Relaxed structures: GeSi2N4

Hydrostatic pressure was applied to GeSi2N4. The atoms and the lattice relaxed at each pressure.

GeSi2N4 (P21/m), at 5 GPa, relaxed in PBEsol (VASP):
{"group": "P2_1/m", "cell": {"a": 7.678, "b": 2.946, "c": 7.717, "beta": 119.6}, "sites": [["Ge", "2e", 0.2339, 0.25, 0.8298], ["N", "2e", 0.0388, 0.75, 0.3371], ["N", "2e", 0.305, 0.75, 0.985], ["N", "2e", 0.3321, 0.25, 0.3043], ["N", "2e", 0.3368, 0.25, 0.6616], ["Si", "2e", 0.1768, 0.25, 0.4081], ["Si", "2e", 0.4074, 0.75, 0.2404]]}

GeSi2N4 (P21/m), at 10 GPa, relaxed in PBEsol (VASP):
{"group": "P2_1/m", "cell": {"a": 7.618, "b": 2.928, "c": 7.666, "beta": 119.55}, "sites": [["Ge", "2e", 0.2353, 0.25, 0.8313], ["N", "2e", 0.0374, 0.75, 0.3372], ["N", "2e", 0.3055, 0.75, 0.9864], ["N", "2e", 0.3318, 0.25, 0.3056], ["N", "2e", 0.3367, 0.25, 0.6619], ["Si", "2e", 0.1753, 0.25, 0.4085], ["Si", "2e", 0.4074, 0.75, 0.2419]]}

GeSi2N4 (P21/m), at 15 GPa, relaxed in PBEsol (VASP):
{"group": "P2_1/m", "cell": {"a": 7.56, "b": 2.913, "c": 7.619, "beta": 119.49}, "sites": [["Ge", "2e", 0.2366, 0.25, 0.8329], ["N", "2e", 0.036, 0.75, 0.3373], ["N", "2e", 0.3057, 0.75, 0.9879], ["N", "2e", 0.3315, 0.25, 0.3069], ["N", "2e", 0.3366, 0.25, 0.6622], ["Si", "2e", 0.1739, 0.25, 0.4091], ["Si", "2e", 0.4073, 0.75, 0.2435]]}
